Computed properties of CdHg4Se2Te3 (C2/m)

The starting structure is that of HgTe (Fm-3m), with 1/5 of the Hg replaced by Cd and 2/5 of the Te replaced by Se in one ordered arrangement.

Method
Structure relaxed by r2SCAN in the program VASP. Relaxed separately: PBEsol (VASP) and the machine-learned potential PET-MAD-S 1.6.

Computing times, on virtual CPUs of a shared Intel Xeon server
Method | k-points | One run
r2SCAN (VASP) | 7×7×7 | not given
r2SCAN (GPAW) | 7×7×7 | 29 min on 8 CPUs
PBEsol (VASP) | 7×7×7 | not given
TPSS (VASP) | 7×7×7 | not given
PET-MAD-S 1.6 | n/a | under 1 s on 1 CPU
One run is the wall time to compute the 10-atom cell from scratch, at fixed geometry with those k-points, plus any analysis of its bands, orbitals and charges, which differs between methods.

A machine-learned potential finds that this structure, once disturbed, distorts and gains at least 58 meV per atom. The density of states is a broadened average over interpolated bands, and can be 20% or more from the value at the Fermi level itself.

Structure
data_CdHg4Se2Te3
_symmetry_space_group_name_H-M 'C2/m'
_symmetry_Int_Tables_number 12
_cell_length_a 13.978
_cell_length_b 4.16
_cell_length_c 10.377
_cell_angle_alpha 90
_cell_angle_beta 117.45
_cell_angle_gamma 90
loop_
_atom_site_label
_atom_site_fract_x
_atom_site_fract_y
_atom_site_fract_z
Se1 0.8941 0 0.0898
Cd1 0 0.5 0
Te1 0.6901 0 0.2845
Te2 0 0.5 0.5
Hg1 0.0905 0 0.382
Hg2 0.302 0 0.1828

Stability
At 0 K, PET-MAD-S 1.6 finds it unstable, with imaginary vibration at the zone centre (down to 36i cm⁻¹).

Properties
Property | r2SCAN | PBEsol | PET-MAD-S 1.6
Formation energy (eV/atom) | −0.153 | −0.128 | −0.171
Volume per atom (Å³) | 26.77 | 25.51 | 26.65
Density of states at E_F (states/eV per atom) | 0.41 | 0.49 | n/a

It has no band gap in r2SCAN, and the states at the Fermi level are mainly Te p and Se p.